Relaxed structures: Ga2Al2NP3

The amount of C in Ga2Al2NP3 was varied, by putting it in place of one P atom (next to 1 Al and 3 Ga) in cells of 32 and 16 atoms. In each cell the atoms and the lattice relaxed.

Ga2Al2NP3 (P3m1), relaxed in BLYP (our DFT code):
{"group": "P3m1", "cell": {"a": 3.756, "c": 12.375}, "sites": [["Al", "1b", "1/3", "2/3", 0.9906], ["Al", "1c", "2/3", "1/3", 0.7269], ["Ga", "1b", "1/3", "2/3", 0.5258], ["Ga", "1c", "2/3", "1/3", 0.2574], ["N", "1b", "1/3", "2/3", 0.6883], ["P", "1b", "1/3", "2/3", 0.1855], ["P", "1c", "2/3", "1/3", 0.4527], ["P", "1c", "2/3", "1/3", 0.9208]]}

Ga2Al2NP3 (P3m1), relaxed in r2SCAN+D3(BJ)-ATM (our DFT code):
{"group": "P3m1", "cell": {"a": 3.663, "c": 12.116}, "sites": [["Al", "1b", "1/3", "2/3", 0.9917], ["Al", "1c", "2/3", "1/3", 0.7245], ["Ga", "1b", "1/3", "2/3", 0.5262], ["Ga", "1c", "2/3", "1/3", 0.2589], ["N", "1b", "1/3", "2/3", 0.688], ["P", "1b", "1/3", "2/3", 0.187], ["P", "1c", "2/3", "1/3", 0.4526], ["P", "1c", "2/3", "1/3", 0.9191]]}

Ga2Al2NP3 (P3m1), relaxed in SCAN+rVV10 (VASP):
{"group": "P3m1", "cell": {"a": 3.664, "c": 12.125}, "sites": [["Al", "1b", "1/3", "2/3", 0.9914], ["Al", "1c", "2/3", "1/3", 0.7249], ["Ga", "1b", "1/3", "2/3", 0.5267], ["Ga", "1c", "2/3", "1/3", 0.2579], ["N", "1b", "1/3", "2/3", 0.6889], ["P", "1b", "1/3", "2/3", 0.1864], ["P", "1c", "2/3", "1/3", 0.4527], ["P", "1c", "2/3", "1/3", 0.9193]]}

Ga2Al2NP3 (P3m1), relaxed in HSE06 (VASP):
{"group": "P3m1", "cell": {"a": 3.675, "c": 12.142}, "sites": [["Al", "1b", "1/3", "2/3", 0.9913], ["Al", "1c", "2/3", "1/3", 0.7247], ["Ga", "1b", "1/3", "2/3", 0.5266], ["Ga", "1c", "2/3", "1/3", 0.2585], ["N", "1b", "1/3", "2/3", 0.688], ["P", "1b", "1/3", "2/3", 0.1867], ["P", "1c", "2/3", "1/3", 0.4529], ["P", "1c", "2/3", "1/3", 0.9193]]}

Ga2Al2NP3 (P3m1), relaxed in HISS (our DFT code):
{"group": "P3m1", "cell": {"a": 3.659, "c": 12.105}, "sites": [["Al", "1b", "1/3", "2/3", 0.9916], ["Al", "1c", "2/3", "1/3", 0.7246], ["Ga", "1b", "1/3", "2/3", 0.5263], ["Ga", "1c", "2/3", "1/3", 0.2589], ["N", "1b", "1/3", "2/3", 0.6871], ["P", "1b", "1/3", "2/3", 0.1874], ["P", "1c", "2/3", "1/3", 0.4528], ["P", "1c", "2/3", "1/3", 0.9193]]}

Ga2Al2NP3 (P3m1), relaxed in LDA (CP2K):
{"group": "P3m1", "cell": {"a": 3.643, "c": 12.065}, "sites": [["Al", "1b", "1/3", "2/3", 0.9918], ["Al", "1c", "2/3", "1/3", 0.7246], ["Ga", "1b", "1/3", "2/3", 0.5259], ["Ga", "1c", "2/3", "1/3", 0.2588], ["N", "1b", "1/3", "2/3", 0.6883], ["P", "1b", "1/3", "2/3", 0.1868], ["P", "1c", "2/3", "1/3", 0.4523], ["P", "1c", "2/3", "1/3", 0.9194]]}

C substituting for P (next to 1 Al and 3 Ga) in Ga2Al2NP3 (P3m1), 8.33% C, relaxed in r2SCAN (our DFT code):
{"group": "P3m1", "cell": {"a": 7.237, "c": 12.082}, "sites": [["Al", "1a", 0, 0, 0.0235], ["Al", "1c", "2/3", "1/3", 0.7229], ["Al", "3d", 0.0012, 0.5006, 0.9936], ["Al", "3d", 0.1656, 0.3312, 0.727], ["C", "1a", 0, 0, 0.1884], ["Ga", "1a", 0, 0, 0.5283], ["Ga", "1c", "2/3", "1/3", 0.2562], ["Ga", "3d", 0.0037, 0.5018, 0.5249], ["Ga", "3d", 0.1474, 0.2948, 0.2484], ["N", "1a", 0, 0, 0.6895], ["N", "3d", 0.0022, 0.5011, 0.6876], ["P", "1c", "2/3", "1/3", 0.4509], ["P", "1c", "2/3", "1/3", 0.9169], ["P", "3d", 0.0047, 0.5023, 0.1875], ["P", "3d", 0.1607, 0.3213, 0.9232], ["P", "3d", 0.1649, 0.3298, 0.4463]]}

C substituting for P (next to 1 Al and 3 Ga) in Ga2Al2NP3 (P3m1), 8.33% C, relaxed in PBEsol (VASP):
{"group": "P3m1", "cell": {"a": 7.216, "c": 12.072}, "sites": [["Al", "1a", 0, 0, 0.0251], ["Al", "1c", "2/3", "1/3", 0.7217], ["Al", "3d", 0.0017, 0.5009, 0.9941], ["Al", "3d", 0.1657, 0.3314, 0.7258], ["C", "1a", 0, 0, 0.1898], ["Ga", "1a", 0, 0, 0.5284], ["Ga", "1c", "2/3", "1/3", 0.2561], ["Ga", "3d", 0.0039, 0.502, 0.525], ["Ga", "3d", 0.1473, 0.2947, 0.2486], ["N", "1a", 0, 0, 0.6897], ["N", "3d", 0.0025, 0.5012, 0.6879], ["P", "1c", "2/3", "1/3", 0.4509], ["P", "1c", "2/3", "1/3", 0.9162], ["P", "3d", 0.0055, 0.5027, 0.1882], ["P", "3d", 0.1598, 0.3196, 0.9224], ["P", "3d", 0.1649, 0.3298, 0.446]]}

C substituting for P (next to 1 Al and 3 Ga) in Ga2Al2NP3 (P3m1), 8.33% C, relaxed in BLYP (our DFT code):
{"group": "P3m1", "cell": {"a": 7.401, "c": 12.298}, "sites": [["Al", "1a", 0, 0, 0.0206], ["Al", "1c", "2/3", "1/3", 0.726], ["Al", "3d", 0.0009, 0.5005, 0.9917], ["Al", "3d", 0.1652, 0.3303, 0.73], ["C", "1a", 0, 0, 0.1856], ["Ga", "1a", 0, 0, 0.5284], ["Ga", "1c", "2/3", "1/3", 0.2549], ["Ga", "3d", 0.0033, 0.5017, 0.5252], ["Ga", "3d", 0.1474, 0.2948, 0.2466], ["N", "1a", 0, 0, 0.6904], ["N", "3d", 0.0013, 0.5006, 0.6886], ["P", "1c", "2/3", "1/3", 0.4507], ["P", "1c", "2/3", "1/3", 0.9188], ["P", "3d", 0.0039, 0.5019, 0.1852], ["P", "3d", 0.1616, 0.3231, 0.925], ["P", "3d", 0.1648, 0.3297, 0.4466]]}

C substituting for P (next to 1 Al and 3 Ga) in Ga2Al2NP3 (P3m1), 8.33% C, relaxed in r2SCAN+D3(BJ)-ATM (our DFT code):
{"group": "P3m1", "cell": {"a": 7.211, "c": 12.05}, "sites": [["Al", "1a", 0, 0, 0.0237], ["Al", "1c", "2/3", "1/3", 0.7227], ["Al", "3d", 0.0013, 0.5006, 0.9937], ["Al", "3d", 0.1656, 0.3313, 0.7268], ["C", "1a", 0, 0, 0.1884], ["Ga", "1a", 0, 0, 0.5283], ["Ga", "1c", "2/3", "1/3", 0.2564], ["Ga", "3d", 0.0038, 0.5019, 0.525], ["Ga", "3d", 0.1474, 0.2948, 0.2484], ["N", "1a", 0, 0, 0.6896], ["N", "3d", 0.0023, 0.5011, 0.6878], ["P", "1c", "2/3", "1/3", 0.4509], ["P", "1c", "2/3", "1/3", 0.9167], ["P", "3d", 0.0048, 0.5024, 0.1876], ["P", "3d", 0.1605, 0.321, 0.923], ["P", "3d", 0.1649, 0.3298, 0.4461]]}

C substituting for P (next to 1 Al and 3 Ga) in Ga2Al2NP3 (P3m1), 8.33% C, relaxed in SCAN+rVV10 (VASP):
{"group": "P3m1", "cell": {"a": 7.218, "c": 12.053}, "sites": [["Al", "1a", 0, 0, 0.0231], ["Al", "1c", "2/3", "1/3", 0.7227], ["Al", "3d", 0.0013, 0.5007, 0.9934], ["Al", "3d", 0.1657, 0.3314, 0.7271], ["C", "1a", 0, 0, 0.1879], ["Ga", "1a", 0, 0, 0.5287], ["Ga", "1c", "2/3", "1/3", 0.2557], ["Ga", "3d", 0.0036, 0.5018, 0.5243], ["Ga", "3d", 0.1473, 0.2945, 0.2488], ["N", "1a", 0, 0, 0.6903], ["N", "3d", 0.0022, 0.5011, 0.6879], ["P", "1c", "2/3", "1/3", 0.4502], ["P", "1c", "2/3", "1/3", 0.9171], ["P", "3d", 0.0053, 0.5026, 0.1875], ["P", "3d", 0.1607, 0.3214, 0.9233], ["P", "3d", 0.1646, 0.3291, 0.4465]]}

C substituting for P (next to 1 Al and 3 Ga) in Ga2Al2NP3 (P3m1), 8.33% C, relaxed in HSE06 (our DFT code):
{"group": "P3m1", "cell": {"a": 7.24, "c": 12.085}, "sites": [["Al", "1a", 0, 0, 0.0231], ["Al", "1c", "2/3", "1/3", 0.7233], ["Al", "3d", 0.0017, 0.5009, 0.9924], ["Al", "3d", 0.1655, 0.331, 0.7274], ["C", "1a", 0, 0, 0.1881], ["Ga", "1a", 0, 0, 0.529], ["Ga", "1c", "2/3", "1/3", 0.2566], ["Ga", "3d", 0.0039, 0.5019, 0.5257], ["Ga", "3d", 0.1471, 0.2942, 0.2485], ["N", "1a", 0, 0, 0.6897], ["N", "3d", 0.0022, 0.5011, 0.6879], ["P", "1c", "2/3", "1/3", 0.451], ["P", "1c", "2/3", "1/3", 0.9172], ["P", "3d", 0.0051, 0.5025, 0.1866], ["P", "3d", 0.1603, 0.3207, 0.9233], ["P", "3d", 0.1649, 0.3297, 0.4462]]}

C substituting for P (next to 1 Al and 3 Ga) in Ga2Al2NP3 (P3m1), 8.33% C, relaxed in LDA (CP2K):
{"group": "P3m1", "cell": {"a": 7.17, "c": 11.998}, "sites": [["Al", "1a", 0, 0, 0.0247], ["Al", "1c", "2/3", "1/3", 0.7228], ["Al", "3d", 0.0017, 0.5008, 0.9937], ["Al", "3d", 0.1656, 0.3312, 0.727], ["C", "1a", 0, 0, 0.189], ["Ga", "1a", 0, 0, 0.5281], ["Ga", "1c", "2/3", "1/3", 0.2559], ["Ga", "3d", 0.0038, 0.5019, 0.5246], ["Ga", "3d", 0.1475, 0.295, 0.2484], ["N", "1a", 0, 0, 0.69], ["N", "3d", 0.0023, 0.5011, 0.6881], ["P", "1c", "2/3", "1/3", 0.4504], ["P", "1c", "2/3", "1/3", 0.917], ["P", "3d", 0.0053, 0.5027, 0.1874], ["P", "3d", 0.16, 0.32, 0.9233], ["P", "3d", 0.1649, 0.3297, 0.4455]]}

C substituting for P (next to 1 Al and 3 Ga) in Ga2Al2NP3 (P3m1), 16.7% C, spin-polarized, relaxed in r2SCAN (our DFT code):
16
Lattice="3.5561 0 0 -1.7781 3.0797 0 0 0 24.261" pbc="T T T"
Al 0 2.053 0.309
C 0 2.053 2.26
Ga 1.778 1.027 2.758
P 1.778 1.027 5.253
Ga 0 2.053 6.27
N 0 2.053 8.243
Al 1.778 1.027 8.666
P 1.778 1.027 11.055
Al 0 2.053 12.01
P 0 2.053 14.382
Ga 1.778 1.027 15.337
P 1.778 1.027 17.666
Ga 0 2.053 18.64
N 0 2.053 20.591
Al 1.778 1.027 21.093
P 1.778 1.027 23.44

C substituting for P (next to 1 Al and 3 Ga) in Ga2Al2NP3 (P3m1), 16.7% C, spin-polarized, relaxed in PBEsol (VASP):
16
Lattice="3.5404 0 0 -1.7702 3.0661 0 0 0 24.277" pbc="T T T"
Al 0 2.044 0.334
C 0 2.044 2.286
Ga 1.77 1.022 2.743
P 1.77 1.022 5.242
Ga 0 2.044 6.27
N 0 2.044 8.246
Al 1.77 1.022 8.64
P 1.77 1.022 11.039
Al 0 2.044 12.026
P 0 2.044 14.393
Ga 1.77 1.022 15.358
P 1.77 1.022 17.679
Ga 0 2.044 18.664
N 0 2.044 20.613
Al 1.77 1.022 21.109
P 1.77 1.022 23.456

C substituting for P (next to 1 Al and 3 Ga) in Ga2Al2NP3 (P3m1), 16.7% C, spin-polarized, relaxed in BLYP (our DFT code):
16
Lattice="3.6403 0 0 -1.8202 3.1526 0 0 0 24.6833" pbc="T T T"
Al 0 2.102 0.265
C 0 2.102 2.241
Ga 1.82 1.051 2.781
P 1.82 1.051 5.36
Ga 0 2.102 6.394
N 0 2.102 8.413
Al 1.82 1.051 8.871
P 1.82 1.051 11.287
Al 0 2.102 12.208
P 0 2.102 14.622
Ga 1.82 1.051 15.582
P 1.82 1.051 17.975
Ga 0 2.102 18.958
N 0 2.102 20.954
Al 1.82 1.051 21.479
P 1.82 1.051 23.857

C substituting for P (next to 1 Al and 3 Ga) in Ga2Al2NP3 (P3m1), 16.7% C, spin-polarized, relaxed in r2SCAN+D3(BJ)-ATM (our DFT code):
16
Lattice="3.5433 0 0 -1.7717 3.0686 0 0 0 24.1972" pbc="T T T"
Al 0 2.046 0.312
C 0 2.046 2.258
Ga 1.772 1.023 2.751
P 1.772 1.023 5.236
Ga 0 2.046 6.253
N 0 2.046 8.223
Al 1.772 1.023 8.64
P 1.772 1.023 11.022
Al 0 2.046 11.98
P 0 2.046 14.343
Ga 1.772 1.023 15.298
P 1.772 1.023 17.618
Ga 0 2.046 18.592
N 0 2.046 20.539
Al 1.772 1.023 21.038
P 1.772 1.023 23.378

C substituting for P (next to 1 Al and 3 Ga) in Ga2Al2NP3 (P3m1), 16.7% C, spin-polarized, relaxed in SCAN+rVV10 (VASP):
16
Lattice="3.5458 0 0 -1.7729 3.0707 0 0 0 24.2096" pbc="T T T"
Al 0 2.047 0.299
C 0 2.047 2.245
Ga 1.773 1.024 2.734
P 1.773 1.024 5.232
Ga 0 2.047 6.25
N 0 2.047 8.229
Al 1.773 1.024 8.643
P 1.773 1.024 11.033
Al 0 2.047 11.992
P 0 2.047 14.358
Ga 1.773 1.024 15.315
P 1.773 1.024 17.635
Ga 0 2.047 18.608
N 0 2.047 20.56
Al 1.773 1.024 21.054
P 1.773 1.024 23.39

C substituting for P (next to 1 Al and 3 Ga) in Ga2Al2NP3 (P3m1), 16.7% C, spin-polarized, relaxed in HISS (our DFT code):
16
Lattice="3.5428 0 0 -1.7714 3.0682 0 0 0 24.1466" pbc="T T T"
Al 0 2.045 0.296
C 0 2.045 2.239
Ga 1.771 1.023 2.759
P 1.771 1.023 5.228
Ga 0 2.045 6.246
N 0 2.045 8.194
Al 1.771 1.023 8.643
P 1.771 1.023 11.01
Al 0 2.045 11.953
P 0 2.045 14.319
Ga 1.771 1.023 15.263
P 1.771 1.023 17.587
Ga 0 2.045 18.55
N 0 2.045 20.487
Al 1.771 1.023 20.986
P 1.771 1.023 23.329

C substituting for P (next to 1 Al and 3 Ga) in Ga2Al2NP3 (P3m1), 16.7% C, spin-polarized, relaxed in LDA (CP2K):
16
Lattice="3.518 0 0 -1.759 3.0467 0 0 0 24.1085" pbc="T T T"
Al 0 2.031 0.332
C 0 2.031 2.259
Ga 1.759 1.016 2.724
P 1.759 1.016 5.195
Ga 0 2.031 6.218
N 0 2.031 8.189
Al 1.759 1.016 8.593
P 1.759 1.016 10.973
Al 0 2.031 11.935
P 0 2.031 14.284
Ga 1.759 1.016 15.247
P 1.759 1.016 17.554
Ga 0 2.031 18.533
N 0 2.031 20.476
Al 1.759 1.016 20.977
P 1.759 1.016 23.306
